Hg3Zn3SeTe5 (P3m1)

Hg3Zn3SeTe5 was built from Hg3Zn3STe5 (P3m1; itself made from ZnTe by substitution) by replacing S by Se.

VASP relaxed the cell in r2SCAN, with PBE PAW potentials (Zn, Se, Te, Hg), a 520 eV cutoff, Gaussian smearing of 0.02 eV. That geometry also served for the hybrid HSE06 (VASP). A copy was also relaxed with PBEsol (VASP) and the machine-learned potential MACE-MPA-0+D3(BJ).

Computing times, on virtual CPUs of a shared server
Method | k-points | One run
r2SCAN (VASP) | 7×7×1 | not given
r2SCAN (GPAW) | 7×7×1 | 9.5 min on 8 CPUs
PBEsol (VASP) | 7×7×1 | not given
HSE06 (VASP) | 4×4×1 | not given
MACE-MPA-0+D3(BJ) | n/a | under 1 s on 1 CPU
One run is the wall time to compute the 12-atom cell from scratch, at fixed geometry with those k-points, plus any analysis of its bands, orbitals and charges, which differs between methods.

Spin-orbit coupling is left out of the properties listed below, though the crystal holds Hg and Te.

The crystal is trigonal (P3m1). Its primitive cell in extended XYZ format, in Å:
12
Lattice="4.4207 0 0 -2.2103 3.8284 0 0 0 21.9667" pbc="T T T"
Se 0 0 6.532
Zn 2.21 1.276 0.07
Zn 2.21 1.276 7.157
Zn 2.21 1.276 14.592
Te 2.21 1.276 2.717
Te 2.21 1.276 9.805
Te 0 0 13.766
Te 2.21 1.276 17.241
Te 0 0 21.209
Hg 0 0 3.866
Hg 0 0 10.956
Hg 0 0 18.399

At 0 K, MACE-MPA-0+D3(BJ) finds no imaginary vibration in a supercell of 48 atoms.

Property | r2SCAN | HSE06 | PBEsol | MACE-MPA-0+D3(BJ)
Band gap (eV) | 0.13 | 0.52 | 0.00 | n/a
Formation energy (eV/atom) | −0.357 | n/a | −0.252 | −0.234
Volume per atom (Å³) | 30.98 | n/a | 30.27 | 30.86
Bulk modulus (GPa) | n/a | n/a | n/a | 47

The r2SCAN gap is so narrow that the bands may be crossed or inverted. Local-orbital revPBE in the program SIESTA disagrees on the volume per atom, giving 33.72 Å³.